Relaxed structures: Pb2SnBr2I4

In Pb2SnBr2I4, one Br atom in 8 (next to 3 Pb) was replaced by S, Cl or Te. All runs used one cell of 36 atoms, in which the atoms and the lattice relaxed.

S substituting for Br (next to 3 Pb) in Pb2SnBr2I4 (P3m1), 1 in 8, spin-polarized, relaxed in PBE+D3(BJ) (VASP):
{"group": "P3m1", "cell": {"a": 8.896, "c": 20.228}, "sites": [["Br", "1b", "1/3", "2/3", 0.4273], ["Br", "3d", 0.005, 0.5025, 0.5668], ["Br", "3d", 0.3259, 0.163, 0.4296], ["I", "1a", 0, 0, 0.2566], ["I", "1a", 0, 0, 0.9044], ["I", "1c", "2/3", "1/3", 0.0968], ["I", "1c", "2/3", "1/3", 0.7439], ["I", "3d", 0.1653, 0.3307, 0.7454], ["I", "3d", 0.1671, 0.3341, 0.0969], ["I", "3d", 0.5003, 0.0006, 0.9038], ["I", "3d", 0.5031, 0.0063, 0.2582], ["Pb", "1b", "1/3", "2/3", 0.649], ["Pb", "1b", "1/3", "2/3", 0.9997], ["Pb", "3d", 0.3178, 0.1589, 0.6446], ["Pb", "3d", 0.3334, 0.1667, 0.0003], ["S", "1a", 0, 0, 0.5792], ["Sn", "1c", "2/3", "1/3", 0.3536], ["Sn", "3d", 0.166, 0.3321, 0.351]]}

Cl substituting for Br (next to 3 Pb) in Pb2SnBr2I4 (P3m1), 1 in 8, relaxed in PBE+D3(BJ) (VASP):
{"group": "P3m1", "cell": {"a": 8.968, "c": 20.12}, "sites": [["Br", "1b", "1/3", "2/3", 0.4268], ["Br", "3d", 0.0023, 0.5011, 0.5676], ["Br", "3d", 0.3255, 0.1627, 0.429], ["Cl", "1a", 0, 0, 0.5767], ["I", "1a", 0, 0, 0.2568], ["I", "1a", 0, 0, 0.9046], ["I", "1c", "2/3", "1/3", 0.0963], ["I", "1c", "2/3", "1/3", 0.7419], ["I", "3d", 0.1658, 0.3316, 0.7444], ["I", "3d", 0.1671, 0.3343, 0.0965], ["I", "3d", 0.5004, 0.0008, 0.9043], ["I", "3d", 0.5034, 0.0069, 0.2586], ["Pb", "1b", "1/3", "2/3", 0.649], ["Pb", "1b", "1/3", "2/3", 0.9999], ["Pb", "3d", 0.3305, 0.1652, 0.6465], ["Pb", "3d", 0.3333, 0.1667, 0.0005], ["Sn", "1c", "2/3", "1/3", 0.3536], ["Sn", "3d", 0.1659, 0.3319, 0.3508]]}

Te substituting for Br (next to 3 Pb) in Pb2SnBr2I4 (P3m1), 1 in 8, spin-polarized, relaxed in PBE+D3(BJ) (VASP):
{"group": "P3m1", "cell": {"a": 8.927, "c": 20.33}, "sites": [["Br", "1b", "1/3", "2/3", 0.4275], ["Br", "3d", 0.0002, 0.5001, 0.5699], ["Br", "3d", 0.3424, 0.1712, 0.4263], ["I", "1a", 0, 0, 0.2579], ["I", "1a", 0, 0, 0.9056], ["I", "1c", "2/3", "1/3", 0.097], ["I", "1c", "2/3", "1/3", 0.7493], ["I", "3d", 0.0005, 0.5002, 0.9055], ["I", "3d", 0.0061, 0.5031, 0.2566], ["I", "3d", 0.1663, 0.3325, 0.7462], ["I", "3d", 0.1664, 0.3327, 0.0966], ["Pb", "1b", "1/3", "2/3", 0.001], ["Pb", "1b", "1/3", "2/3", 0.6509], ["Pb", "3d", 0.3292, 0.1646, 0.6488], ["Pb", "3d", 0.3336, 0.1668, 0.0008], ["Sn", "1c", "2/3", "1/3", 0.3483], ["Sn", "3d", 0.1675, 0.3351, 0.3502], ["Te", "1a", 0, 0, 0.5599]]}
